Relaxed structures: CrMnO4

In CrMnO4, one Cr atom in 6 was replaced by Sc, Fe or In. All runs used one cell of 36 atoms, in which the atoms and the lattice relaxed.

CrMnO4 (Cmcm), spin-polarized, not the ground state, relaxed in r2SCAN+rVV10:
{"group": "Cmcm", "cell": {"a": 5.56, "b": 8.072, "c": 6.313}, "sites": [["Cr", "4c", 0, 0.3607, 0.25], ["Mn", "4a", 0, 0, 0], ["O", "8f", 0, 0.2423, 0.0382], ["O", "8g", 0.2449, 0.0239, 0.75]]}

CrMnO4 (Cmcm), spin-polarized, not the ground state, relaxed in HSE06:
{"group": "Cmcm", "cell": {"a": 5.544, "b": 8.487, "c": 6.619}, "sites": [["Cr", "4c", 0, 0.3553, 0.25], ["Mn", "4a", 0, 0, 0], ["O", "8f", 0, 0.2454, 0.0537], ["O", "8g", 0.2481, 0.4662, 0.25]]}

CrMnO4 (Cmcm), spin-polarized, not the ground state, relaxed in HSEsol:
{"group": "Cmcm", "cell": {"a": 5.502, "b": 8.354, "c": 6.501}, "sites": [["Cr", "4c", 0, 0.3569, 0.25], ["Mn", "4a", 0, 0, 0], ["O", "8f", 0, 0.2456, 0.0507], ["O", "8g", 0.2494, 0.4688, 0.25]]}

Sc substituting for Cr in CrMnO4 (Cmcm), 1 in 6, spin-polarized, not the ground state, relaxed in r2SCAN:
{"group": "C2", "cell": {"a": 13.78, "b": 8.136, "c": 8.426, "beta": 113.93}, "sites": [["Cr", "2b", 0, 0.7742, 0.5], ["Cr", "4c", 0.1629, 0.0583, 0.3268], ["Cr", "4c", 0.169, 0.2748, 0.8294], ["Mn", "4c", 0.0863, 0.9162, 0.914], ["Mn", "4c", 0.0869, 0.414, 0.4209], ["Mn", "4c", 0.2495, 0.9116, 0.7437], ["O", "4c", 0.0697, 0.6543, 0.4284], ["O", "4c", 0.0766, 0.951, 0.155], ["O", "4c", 0.0789, 0.7046, 0.9223], ["O", "4c", 0.0846, 0.3882, 0.6583], ["O", "4c", 0.0874, 0.8917, 0.6673], ["O", "4c", 0.0972, 0.1757, 0.4088], ["O", "4c", 0.0976, 0.1566, 0.8993], ["O", "4c", 0.1016, 0.4316, 0.2083], ["O", "4c", 0.2387, 0.155, 0.7606], ["O", "4c", 0.2391, 0.1731, 0.2643], ["O", "4c", 0.2415, 0.9335, 0.4838], ["O", "4c", 0.2492, 0.3943, 0.9968], ["Sc", "2a", 0, 0.5569, 0]]}

Sc substituting for Cr in CrMnO4 (Cmcm), 1 in 6, spin-polarized, not the ground state, relaxed in PBEsol:
{"group": "C2", "cell": {"a": 13.57, "b": 8.124, "c": 8.349, "beta": 113.55}, "sites": [["Cr", "2b", 0, 0.7734, 0.5], ["Cr", "4c", 0.1634, 0.0591, 0.3276], ["Cr", "4c", 0.1694, 0.2744, 0.8304], ["Mn", "4c", 0.0864, 0.9175, 0.9143], ["Mn", "4c", 0.0866, 0.4131, 0.4215], ["Mn", "4c", 0.2492, 0.9121, 0.7433], ["O", "4c", 0.0702, 0.6507, 0.4279], ["O", "4c", 0.076, 0.9506, 0.1542], ["O", "4c", 0.0784, 0.7061, 0.9216], ["O", "4c", 0.083, 0.3888, 0.6575], ["O", "4c", 0.0881, 0.8926, 0.6683], ["O", "4c", 0.0964, 0.1553, 0.9003], ["O", "4c", 0.0966, 0.1782, 0.4106], ["O", "4c", 0.1018, 0.4295, 0.2078], ["O", "4c", 0.2397, 0.1509, 0.7607], ["O", "4c", 0.2406, 0.1775, 0.2648], ["O", "4c", 0.244, 0.9344, 0.4881], ["O", "4c", 0.2493, 0.8944, 0.9987], ["Sc", "2a", 0, 0.5564, 0]]}

Sc substituting for Cr in CrMnO4 (Cmcm), 1 in 6, spin-polarized, not the ground state, relaxed in r2SCAN+rVV10:
{"group": "C2", "cell": {"a": 13.643, "b": 8.042, "c": 8.378, "beta": 113.44}, "sites": [["Cr", "2b", 0, 0.7769, 0.5], ["Cr", "4c", 0.1632, 0.0558, 0.327], ["Cr", "4c", 0.1687, 0.2773, 0.8302], ["Mn", "4c", 0.0864, 0.916, 0.9141], ["Mn", "4c", 0.0869, 0.4135, 0.4214], ["Mn", "4c", 0.2491, 0.912, 0.7436], ["O", "4c", 0.0711, 0.6562, 0.4281], ["O", "4c", 0.0768, 0.9468, 0.1549], ["O", "4c", 0.0806, 0.7012, 0.9204], ["O", "4c", 0.0835, 0.3915, 0.6585], ["O", "4c", 0.0874, 0.8961, 0.6677], ["O", "4c", 0.096, 0.159, 0.9013], ["O", "4c", 0.0961, 0.1733, 0.4102], ["O", "4c", 0.102, 0.4288, 0.208], ["O", "4c", 0.2393, 0.1565, 0.7598], ["O", "4c", 0.2407, 0.1717, 0.2638], ["O", "4c", 0.2424, 0.9303, 0.4851], ["O", "4c", 0.2491, 0.3981, 0.9981], ["Sc", "2a", 0, 0.5545, 0]]}

Sc substituting for Cr in CrMnO4 (Cmcm), 1 in 6, spin-polarized, not the ground state, relaxed in HSE06 (doubtful: the cell's symmetry or starting geometry may have kept it from a lower structure):
{"group": "C2", "cell": {"a": 14.401, "b": 8.295, "c": 8.335, "beta": 114.46}, "sites": [["Cr", "2a", 0, 0.9319, 0], ["Cr", "4c", 0.1633, 0.2289, 0.8221], ["Cr", "4c", 0.1652, 0.4384, 0.3257], ["Mn", "4c", 0.0847, 0.0782, 0.4084], ["Mn", "4c", 0.0887, 0.5841, 0.9208], ["Mn", "4c", 0.2498, 0.5818, 0.7561], ["O", "4c", 0.0694, 0.8137, 0.9316], ["O", "4c", 0.0817, 0.873, 0.4344], ["O", "4c", 0.082, 0.1244, 0.6504], ["O", "4c", 0.0835, 0.0494, 0.1715], ["O", "4c", 0.0852, 0.5491, 0.1543], ["O", "4c", 0.0972, 0.6053, 0.7111], ["O", "4c", 0.0996, 0.3174, 0.3907], ["O", "4c", 0.1023, 0.3482, 0.9008], ["O", "4c", 0.2348, 0.3335, 0.2609], ["O", "4c", 0.2353, 0.3322, 0.7605], ["O", "4c", 0.2361, 0.1059, 0.9779], ["O", "4c", 0.2378, 0.5555, 0.4894], ["Sc", "2b", 0, 0.73, 0.5]]}

Sc substituting for Cr in CrMnO4 (Cmcm), 1 in 6, spin-polarized, not the ground state, relaxed in HSEsol (doubtful: the cell's symmetry or starting geometry may have kept it from a lower structure):
{"group": "C2", "cell": {"a": 14.121, "b": 8.177, "c": 8.256, "beta": 114.13}, "sites": [["Cr", "2b", 0, 0.7676, 0.5], ["Cr", "4c", 0.1634, 0.0605, 0.3228], ["Cr", "4c", 0.1656, 0.2737, 0.8266], ["Mn", "4c", 0.0853, 0.912, 0.9095], ["Mn", "4c", 0.0886, 0.4171, 0.4214], ["Mn", "4c", 0.2492, 0.9147, 0.7435], ["O", "4c", 0.0706, 0.6487, 0.4308], ["O", "4c", 0.0812, 0.9549, 0.1507], ["O", "4c", 0.0826, 0.7044, 0.9323], ["O", "4c", 0.0843, 0.3851, 0.6549], ["O", "4c", 0.0845, 0.8859, 0.6719], ["O", "4c", 0.098, 0.4359, 0.211], ["O", "4c", 0.099, 0.1524, 0.8936], ["O", "4c", 0.1013, 0.1801, 0.4029], ["O", "4c", 0.2357, 0.1668, 0.7603], ["O", "4c", 0.2365, 0.1654, 0.2603], ["O", "4c", 0.2373, 0.9363, 0.4788], ["O", "4c", 0.2397, 0.3919, 0.9906], ["Sc", "2a", 0, 0.5606, 0]]}

Fe substituting for Cr in CrMnO4 (Cmcm), 1 in 6, spin-polarized, not the ground state, relaxed in r2SCAN:
{"group": "C2", "cell": {"a": 13.77, "b": 8.087, "c": 8.401, "beta": 114.55}, "sites": [["Cr", "2b", 0, 0.7762, 0.5], ["Cr", "4c", 0.1643, 0.0581, 0.3285], ["Cr", "4c", 0.1677, 0.2741, 0.8294], ["Fe", "2a", 0, 0.5623, 0], ["Mn", "4c", 0.0833, 0.416, 0.4131], ["Mn", "4c", 0.0856, 0.9122, 0.915], ["Mn", "4c", 0.2465, 0.4152, 0.2489], ["O", "4c", 0.0698, 0.6574, 0.4289], ["O", "4c", 0.0765, 0.6909, 0.9242], ["O", "4c", 0.0784, 0.9455, 0.1577], ["O", "4c", 0.0837, 0.3893, 0.6573], ["O", "4c", 0.088, 0.8923, 0.6695], ["O", "4c", 0.0944, 0.4373, 0.1917], ["O", "4c", 0.0961, 0.1767, 0.4048], ["O", "4c", 0.0974, 0.1528, 0.8987], ["O", "4c", 0.2376, 0.1764, 0.2621], ["O", "4c", 0.2383, 0.1563, 0.7595], ["O", "4c", 0.2464, 0.9381, 0.4922], ["O", "4c", 0.2492, 0.8921, 0.0012]]}

Fe substituting for Cr in CrMnO4 (Cmcm), 1 in 6, spin-polarized, not the ground state, relaxed in PBEsol:
{"group": "C2", "cell": {"a": 13.563, "b": 8.08, "c": 8.306, "beta": 114.08}, "sites": [["Cr", "2b", 0, 0.775, 0.5], ["Cr", "4c", 0.1651, 0.0587, 0.3303], ["Cr", "4c", 0.1676, 0.2742, 0.8306], ["Fe", "2a", 0, 0.5623, 0], ["Mn", "4c", 0.0831, 0.4157, 0.4139], ["Mn", "4c", 0.0852, 0.9149, 0.9148], ["Mn", "4c", 0.2469, 0.4157, 0.2497], ["O", "4c", 0.0706, 0.6536, 0.4279], ["O", "4c", 0.0748, 0.6905, 0.9249], ["O", "4c", 0.0784, 0.9451, 0.1577], ["O", "4c", 0.0819, 0.39, 0.6566], ["O", "4c", 0.0887, 0.892, 0.6714], ["O", "4c", 0.0933, 0.4362, 0.1885], ["O", "4c", 0.0956, 0.1798, 0.4067], ["O", "4c", 0.096, 0.1511, 0.9007], ["O", "4c", 0.2388, 0.1803, 0.2627], ["O", "4c", 0.239, 0.1525, 0.76], ["O", "4c", 0.2477, 0.8919, 0.9966], ["O", "4c", 0.2492, 0.939, 0.498]]}

Fe substituting for Cr in CrMnO4 (Cmcm), 1 in 6, spin-polarized, not the ground state, relaxed in r2SCAN+rVV10:
{"group": "C2", "cell": {"a": 13.644, "b": 7.996, "c": 8.35, "beta": 114.05}, "sites": [["Cr", "2b", 0, 0.7785, 0.5], ["Cr", "4c", 0.1644, 0.0556, 0.3289], ["Cr", "4c", 0.1675, 0.2769, 0.8298], ["Fe", "2a", 0, 0.5602, 0], ["Mn", "4c", 0.0834, 0.4159, 0.4138], ["Mn", "4c", 0.0856, 0.912, 0.9151], ["Mn", "4c", 0.247, 0.4151, 0.2492], ["O", "4c", 0.0711, 0.659, 0.428], ["O", "4c", 0.0782, 0.6879, 0.9226], ["O", "4c", 0.0783, 0.9417, 0.1577], ["O", "4c", 0.0831, 0.393, 0.657], ["O", "4c", 0.0882, 0.8958, 0.6699], ["O", "4c", 0.0945, 0.4345, 0.1918], ["O", "4c", 0.095, 0.1748, 0.4065], ["O", "4c", 0.096, 0.155, 0.9003], ["O", "4c", 0.2388, 0.1745, 0.2615], ["O", "4c", 0.2391, 0.1583, 0.7584], ["O", "4c", 0.2469, 0.9348, 0.4935], ["O", "4c", 0.249, 0.8958, 0.0002]]}

Fe substituting for Cr in CrMnO4 (Cmcm), 1 in 6, spin-polarized, not the ground state, relaxed in HSEsol (doubtful: the cell's symmetry or starting geometry may have kept it from a lower structure):
{"group": "C2", "cell": {"a": 14.125, "b": 8.106, "c": 8.236, "beta": 114.7}, "sites": [["Cr", "2a", 0, 0.9351, 0], ["Cr", "4c", 0.1637, 0.2267, 0.824], ["Cr", "4c", 0.1651, 0.4402, 0.325], ["Fe", "2b", 0, 0.732, 0.5], ["Mn", "4c", 0.0847, 0.5867, 0.9138], ["Mn", "4c", 0.0855, 0.074, 0.4115], ["Mn", "4c", 0.2466, 0.5831, 0.749], ["O", "4c", 0.0712, 0.819, 0.9297], ["O", "4c", 0.0817, 0.1164, 0.6526], ["O", "4c", 0.0819, 0.8603, 0.4334], ["O", "4c", 0.084, 0.5537, 0.1525], ["O", "4c", 0.0853, 0.0519, 0.1747], ["O", "4c", 0.0913, 0.6073, 0.698], ["O", "4c", 0.0997, 0.3168, 0.3928], ["O", "4c", 0.0999, 0.3488, 0.899], ["O", "4c", 0.2349, 0.3342, 0.2569], ["O", "4c", 0.2354, 0.3329, 0.7588], ["O", "4c", 0.2397, 0.1061, 0.9853], ["O", "4c", 0.2418, 0.5582, 0.4904]]}

In substituting for Cr in CrMnO4 (Cmcm), 1 in 6, spin-polarized, not the ground state, relaxed in r2SCAN (doubtful):
{"group": "C2", "cell": {"a": 13.803, "b": 8.106, "c": 8.472, "beta": 114.3}, "sites": [["Cr", "2b", 0, 0.7759, 0.5], ["Cr", "4c", 0.1629, 0.0562, 0.3263], ["Cr", "4c", 0.1686, 0.2759, 0.8304], ["In", "2a", 0, 0.5611, 0], ["Mn", "4c", 0.0862, 0.4128, 0.4209], ["Mn", "4c", 0.087, 0.9166, 0.9139], ["Mn", "4c", 0.2491, 0.9117, 0.744], ["O", "4c", 0.069, 0.6557, 0.4287], ["O", "4c", 0.0763, 0.9467, 0.1548], ["O", "4c", 0.084, 0.388, 0.6582], ["O", "4c", 0.086, 0.7034, 0.9137], ["O", "4c", 0.0877, 0.8953, 0.6648], ["O", "4c", 0.0972, 0.1733, 0.4076], ["O", "4c", 0.0976, 0.1582, 0.9], ["O", "4c", 0.1025, 0.4292, 0.2081], ["O", "4c", 0.2386, 0.1556, 0.7625], ["O", "4c", 0.2388, 0.1725, 0.2644], ["O", "4c", 0.2425, 0.9327, 0.4841], ["O", "4c", 0.2481, 0.3978, 0.9961]]}

In substituting for Cr in CrMnO4 (Cmcm), 1 in 6, spin-polarized, not the ground state, relaxed in PBEsol:
{"group": "C2", "cell": {"a": 13.614, "b": 8.094, "c": 8.379, "beta": 113.84}, "sites": [["Cr", "2b", 0, 0.7746, 0.5], ["Cr", "4c", 0.1631, 0.0572, 0.3269], ["Cr", "4c", 0.1691, 0.2756, 0.8314], ["In", "2a", 0, 0.5607, 0], ["Mn", "4c", 0.0862, 0.4122, 0.4221], ["Mn", "4c", 0.087, 0.9179, 0.914], ["Mn", "4c", 0.2486, 0.9122, 0.7435], ["O", "4c", 0.0696, 0.6514, 0.428], ["O", "4c", 0.0757, 0.9465, 0.1537], ["O", "4c", 0.0825, 0.3884, 0.6573], ["O", "4c", 0.0864, 0.7052, 0.9128], ["O", "4c", 0.0882, 0.8958, 0.6658], ["O", "4c", 0.0965, 0.1564, 0.9011], ["O", "4c", 0.0967, 0.1764, 0.4098], ["O", "4c", 0.1025, 0.4268, 0.2081], ["O", "4c", 0.2397, 0.152, 0.7626], ["O", "4c", 0.2401, 0.1765, 0.2649], ["O", "4c", 0.2445, 0.9338, 0.4882], ["O", "4c", 0.2493, 0.3982, 0.0007]]}

In substituting for Cr in CrMnO4 (Cmcm), 1 in 6, spin-polarized, not the ground state, relaxed in r2SCAN+rVV10:
{"group": "C2", "cell": {"a": 13.687, "b": 8.014, "c": 8.401, "beta": 113.75}, "sites": [["Cr", "2b", 0, 0.7781, 0.5], ["Cr", "4c", 0.163, 0.0535, 0.3265], ["Cr", "4c", 0.1683, 0.2786, 0.8311], ["In", "2a", 0, 0.5606, 0], ["Mn", "4c", 0.0863, 0.4127, 0.4213], ["Mn", "4c", 0.087, 0.9162, 0.9135], ["Mn", "4c", 0.2489, 0.9117, 0.7441], ["O", "4c", 0.0704, 0.6572, 0.4279], ["O", "4c", 0.0765, 0.942, 0.1545], ["O", "4c", 0.0831, 0.3914, 0.6581], ["O", "4c", 0.0875, 0.8994, 0.6654], ["O", "4c", 0.0884, 0.7004, 0.9122], ["O", "4c", 0.096, 0.1604, 0.9019], ["O", "4c", 0.0961, 0.1714, 0.4091], ["O", "4c", 0.1022, 0.4265, 0.2074], ["O", "4c", 0.2391, 0.1576, 0.7615], ["O", "4c", 0.24, 0.1705, 0.2637], ["O", "4c", 0.2432, 0.9295, 0.4859], ["O", "4c", 0.2478, 0.4018, 0.9975]]}

In substituting for Cr in CrMnO4 (Cmcm), 1 in 6, spin-polarized, not the ground state, relaxed in HSEsol (doubtful: the cell's symmetry or starting geometry may have kept it from a lower structure):
{"group": "C2", "cell": {"a": 14.185, "b": 8.141, "c": 8.258, "beta": 114.28}, "sites": [["Cr", "2a", 0, 0.9354, 0], ["Cr", "4c", 0.1628, 0.2251, 0.8225], ["Cr", "4c", 0.1649, 0.4418, 0.3269], ["In", "2b", 0, 0.732, 0.5], ["Mn", "4c", 0.086, 0.0791, 0.4089], ["Mn", "4c", 0.0878, 0.5834, 0.9212], ["Mn", "4c", 0.2487, 0.081, 0.2437], ["O", "4c", 0.0694, 0.8155, 0.9287], ["O", "4c", 0.0806, 0.1173, 0.651], ["O", "4c", 0.0835, 0.5526, 0.1537], ["O", "4c", 0.0847, 0.0558, 0.1691], ["O", "4c", 0.0917, 0.8697, 0.4286], ["O", "4c", 0.0985, 0.3207, 0.3943], ["O", "4c", 0.099, 0.6001, 0.7109], ["O", "4c", 0.1012, 0.3456, 0.9027], ["O", "4c", 0.2346, 0.3344, 0.2606], ["O", "4c", 0.2353, 0.3306, 0.7594], ["O", "4c", 0.2375, 0.102, 0.9795], ["O", "4c", 0.2385, 0.5616, 0.4901]]}
